Relaxed structures: Pb4SnSe5

In Pb4SnSe5, every Pb atom was replaced by Zn or Ge. Each began in the structure of Pb4SnSe5, and the atoms and the lattice relaxed within its symmetry.

Pb4SnSe5 (R-3m), relaxed in PBEsol (CP2K):
{"group": "R-3m", "cell": {"a": 4.355, "c": 53.346}, "sites": [["Pb", "6c", 0, 0, 0.101], ["Pb", "6c", 0, 0, 0.2997], ["Se", "3a", 0, 0, 0], ["Se", "6c", 0, 0, 0.1985], ["Se", "6c", 0, 0, 0.4007], ["Sn", "3b", 0, 0, 0.5]]}

Zn4SnSe5 (R-3m), unstable to distortion according to a learned potential, relaxed in PBEsol (CP2K):
{"group": "R-3m", "cell": {"a": 3.845, "c": 47.258}, "sites": [["Se", "3a", 0, 0, 0], ["Se", "6c", 0, 0, 0.2067], ["Se", "6c", 0, 0, 0.3978], ["Sn", "3b", 0, 0, 0.5], ["Zn", "6c", 0, 0, 0.0946], ["Zn", "6c", 0, 0, 0.3022]]}

Ge4SnSe5 (R-3m), unstable to distortion according to a learned potential, relaxed in PBEsol (CP2K):
{"group": "R-3m", "cell": {"a": 4.029, "c": 49.594}, "sites": [["Ge", "6c", 0, 0, 0.0969], ["Ge", "6c", 0, 0, 0.301], ["Se", "3a", 0, 0, 0], ["Se", "6c", 0, 0, 0.2043], ["Se", "6c", 0, 0, 0.3979], ["Sn", "3b", 0, 0, 0.5]]}
